Crystal record: TmSc2O4I (P4/mmm)

This crystal was built from TmBi2O4I (P4/mmm) by replacing Bi by Sc.

The geometry is from PBEsol (420 eV cutoff) under symmetry constraints. Values from the hybrid HSEsol and the machine-learned potential SevenNet-l3i5 follow a separate relaxation.

Computing times, on virtual CPUs of a shared Intel Xeon server
Method | k-points | One run
PBEsol | 10×10×4 | 63 s on 6 CPUs
r2SCAN | 10×10×4 | 89 s on 6 CPUs
HSE06 | 8×8×3 | 2.4 min on 16 CPUs
HSEsol | 8×8×3 | 2.4 min on 16 CPUs
SevenNet-l3i5 | n/a | 1.2 s on 1 CPU
One run is the wall time to compute the 8-atom cell from scratch, at fixed geometry with those k-points, plus any analysis of its bands, orbitals and charges, which differs between methods.

A machine-learned potential finds that this structure, once disturbed, distorts and gains at least 33 meV per atom. The formation energy's elemental references include the I2 molecule. PBEsol: Without U the 4f levels lie too near the Fermi level. HSEsol: An open 4f shell can settle in one of several states, which need not be the lowest. HSEsol tends to make a metal's bands too wide and its moments too large, so a GGA is often nearer to measurement. HSEsol is HSE06's screened hybrid on PBEsol in place of PBE. The density of states is a broadened average over interpolated bands, and can be 20% or more from the value at the Fermi level itself. Bulk TmSc2O4I was computed with parallel spins. At its relaxed geometry under PBEsol, the lower of two antiparallel starts ends within 15 meV per magnetic atom, so the true order is left open. A review of the runs doubts the density of states and band gap from HSEsol, as the run may have ended in a false, metastable or unconverged electronic or spin state.

data_TmSc2O4I
_symmetry_space_group_name_H-M 'P4/mmm'
_symmetry_Int_Tables_number 123
_cell_length_a 3.752
_cell_length_b 3.752
_cell_length_c 8.812
_cell_angle_alpha 90
_cell_angle_beta 90
_cell_angle_gamma 90
loop_
_atom_site_label
_atom_site_fract_x
_atom_site_fract_y
_atom_site_fract_z
O1 0 0.5 0.1556
I1 0 0 0.5
Tm1 0 0 0
Sc1 0.5 0.5 0.242

Property | PBEsol | HSEsol | SevenNet-l3i5
Formation energy (eV/atom) | −3.051 | n/a | −3.112
Spin moment per atom (μB) | 0.25 | 0.25 | n/a
Volume per atom (Å³) | 15.50 | 15.47 | 16.35
Density of states at E_F (states/eV per atom) | 0.68 | 0.34 | n/a
Highest phonon at Γ (cm⁻¹) | 563 | n/a | 573

It has no band gap in PBEsol, and the states at the Fermi level are mainly Tm f. It has none in HSEsol either.

At 0 K, PBEsol finds it unstable, with imaginary vibration at the zone centre (down to 35i cm⁻¹).